Relaxed structures: IrTe2

In IrTe2, a fraction x of the Te atoms was replaced by Se. Every composition used one cell of 9 atoms with 6 of these sites, and the atoms and the lattice relaxed.

IrTeSe (Cm), relaxed in r2SCAN (VASP):
{"group": "Cm", "cell": {"a": 19.391, "b": 3.904, "c": 5.202, "beta": 90.16}, "sites": [["Ir", "2a", 0.159, 0.5, 0.0044], ["Ir", "2a", 0.3403, 0, 0.0174], ["Ir", "2a", 0.4986, 0.5, 0.4913], ["Se", "2a", 0.0429, 0.5, 0.2152], ["Se", "2a", 0.2194, 0, 0.2351], ["Se", "2a", 0.3793, 0.5, 0.2897], ["Te", "2a", 0.1224, 0, 0.7043], ["Te", "2a", 0.2817, 0.5, 0.759], ["Te", "2a", 0.4564, 0, 0.7835]]}

IrTeSe (Cm), relaxed in PBE (VASP):
{"group": "Cm", "cell": {"a": 19.484, "b": 3.938, "c": 5.221, "beta": 90.08}, "sites": [["Ir", "2a", 0.1588, 0.5, 0.0051], ["Ir", "2a", 0.3403, 0, 0.0189], ["Ir", "2a", 0.4987, 0.5, 0.4895], ["Se", "2a", 0.043, 0.5, 0.2166], ["Se", "2a", 0.219, 0, 0.2341], ["Se", "2a", 0.3791, 0.5, 0.2893], ["Te", "2a", 0.1226, 0, 0.7043], ["Te", "2a", 0.282, 0.5, 0.7598], ["Te", "2a", 0.4566, 0, 0.7824]]}

Ir3TeSe5 (Cm), relaxed in PBE (VASP):
{"group": "Cm", "cell": {"a": 18.949, "b": 3.843, "c": 5.157, "beta": 91.19}, "sites": [["Ir", "2a", 0.1626, 0.5, 0.9836], ["Ir", "2a", 0.3398, 0, 0.0112], ["Ir", "2a", 0.4976, 0.5, 0.5091], ["Se", "2a", 0.1228, 0, 0.7052], ["Se", "2a", 0.2203, 0, 0.2258], ["Se", "2a", 0.283, 0.5, 0.7664], ["Se", "2a", 0.3764, 0.5, 0.2946], ["Se", "2a", 0.4542, 0, 0.7879], ["Te", "2a", 0.0434, 0.5, 0.2161]]}

IrSe2 (C2/m), relaxed in r2SCAN (VASP):
{"group": "C2/m", "cell": {"a": 18.637, "b": 3.758, "c": 5.027, "beta": 90.02}, "sites": [["Ir", "2c", 0, 0, 0.5], ["Ir", "4i", 0.1594, 0.5, 0.9927], ["Se", "4i", 0.0428, 0.5, 0.2138], ["Se", "4i", 0.122, 0, 0.7057], ["Se", "4i", 0.2188, 0, 0.2378]]}

IrSe2 (C2/m), relaxed in PBE (VASP):
{"group": "C2/m", "cell": {"a": 18.742, "b": 3.793, "c": 5.051, "beta": 90.14}, "sites": [["Ir", "2c", 0, 0, 0.5], ["Ir", "4i", 0.1593, 0.5, 0.0084], ["Se", "4i", 0.0427, 0.5, 0.7854], ["Se", "4i", 0.1223, 0, 0.2946], ["Se", "4i", 0.2182, 0, 0.7639]]}
